Monoclinic Ta4Ti3C7 from first principles

The starting structure is that of TaC (Fm-3m), with 3/7 of the Ta replaced by Ti in one ordered arrangement.

Method
The geometry is from PBEsol (GPAW, 550 eV cutoff) under symmetry constraints. Values from the machine-learned potential SevenNet-0 follow a separate relaxation.

Computing times, on virtual CPUs of a shared server
Method | k-points | One run
PBEsol (GPAW) | 11×11×5 | 9.8 min on 8 CPUs
SevenNet-0 | n/a | under 1 s on 1 CPU
One run is the wall time to compute the 14-atom cell from scratch, at fixed geometry with those k-points, plus any analysis of its bands, orbitals and charges, which differs between methods.

The density of states is a broadened average over interpolated bands, and can be 20% or more from the value at the Fermi level itself. The formation energy's elemental references include diamond-cubic C. The k-mesh alone can make changes of about 3% in the density of states, so its trend here is hardly resolved.

Structure
data_Ta4Ti3C7
_symmetry_space_group_name_H-M 'Cm'
_symmetry_Int_Tables_number 8
_cell_length_a 13.514
_cell_length_b 3.107
_cell_length_c 7.596
_cell_angle_alpha 90
_cell_angle_beta 111.99
_cell_angle_gamma 90
loop_
_atom_site_label
_atom_site_fract_x
_atom_site_fract_y
_atom_site_fract_z
C1 0.2859 0 0.3571
C2 0.0008 0 0.4992
C3 0.7123 0 0.6404
C4 0.4297 0 0.7852
C5 0.1416 0 0.9252
C6 0.8581 0 0.0745
C7 0.5716 0 0.2185
Ti1 0.4308 0 0.2867
Ti2 0.1407 0 0.4308
Ti3 0.5711 0 0.7111
Ta1 0.0006 0 0.0015
Ta2 0.7151 0 0.146
Ta3 0.8581 0 0.5684
Ta4 0.2835 0 0.8555

Properties
Method | Formation energy (eV/atom) | Volume per atom (Å³) | Bulk modulus (GPa) | Density of states within 0.4 eV of E_F (states/eV per atom)
PBEsol | −0.823 | 10.56 | n/a | 0.30
SevenNet-0 | −0.807 | 10.81 | 280 | n/a

It has no band gap in PBEsol, and the states at the Fermi level are mainly Ta d and Ti d.

Stability
At 0 K, SevenNet-0 finds no imaginary vibration in a supercell of 28 atoms.